TaNbPd (P4/nbm)

This crystal was modelled from Ta2Ni (I4/mcm) by replacing Ni by Pd, then making a 2 + 2 superlattice of Ta and Nb (001) planes.

How was it computed?
We optimised the atoms and lattice with plane-wave r2SCAN in VASP, keeping the symmetry. For comparison we relaxed it with PBEsol (VASP) and the machine-learned potential SevenNet-l3i5.

Computing times, on virtual CPUs of a shared AMD EPYC server
Method | k-points | One run
r2SCAN (VASP) | 5×5×3 | 3.2 min on 16 CPUs
PBEsol (VASP) | 5×5×3 | 2.9 min on 6 CPUs
TM (VASP) | 5×5×3 | 4.6 min on 8 CPUs
SevenNet-l3i5 | n/a | 1.3 s on 1 CPU
One run is the wall time to compute the 24-atom cell from scratch, at fixed geometry with those k-points, plus any analysis of its bands, orbitals and charges, which differs between methods.

Optical values are for the mean permittivity over polarisations, from direct transitions, broadened by 0.1 eV or more, and lack excitons, local fields and phonons. They have a k-mesh of their own (8×8×4), which can leave them a few per cent off. Free electrons have Gaussian fillings of 0.2 eV here, and an assumed damping of 0.1 eV. In tests on known metals, the reflectance of orange or red light was typically 5 points off, but up to 30 in coloured ones such as copper and gold. In tests on known crystals, the index and extinction at 193 nm were typically 0.1 off, and at times 0.6. The density of states is a broadened average over interpolated bands, and can be 20% or more from the value at the Fermi level itself.

Where are the atoms?
Tetragonal, P4/nbm (No. 125, origin choice 1), with a = 6.385 Å, c = 10.236 Å
Pd 2b (0, 0, 1/2), 2a (0, 0, 0), 4g (0, 0, 0.2494)
Nb 8m (0.150, 0.350, 0.3723)
Ta 8m (0.346, 0.154, 0.1231)

What is known of its stability?
At 0 K, SevenNet-l3i5 finds a vibration that is very soft or unstable.

What does the calculation predict?
Property | r2SCAN | PBEsol | SevenNet-l3i5
Formation energy (eV/atom) | −0.092 | −0.103 | −0.096
Volume per atom (Å³) | 17.39 | 17.00 | 17.91
Reflectance at 589 nm (%) | 61.8 | 61.9 | n/a
Refractive index at 589 nm | 3.11 | 3.19 | n/a
Extinction coefficient at 193 nm | 2.18 | 2.17 | n/a
Density of states within 0.4 eV of E_F (states/eV per atom) | 0.87 | 0.93 | n/a

It has no band gap in r2SCAN, and the states at the Fermi level are mainly Nb d and Ta d.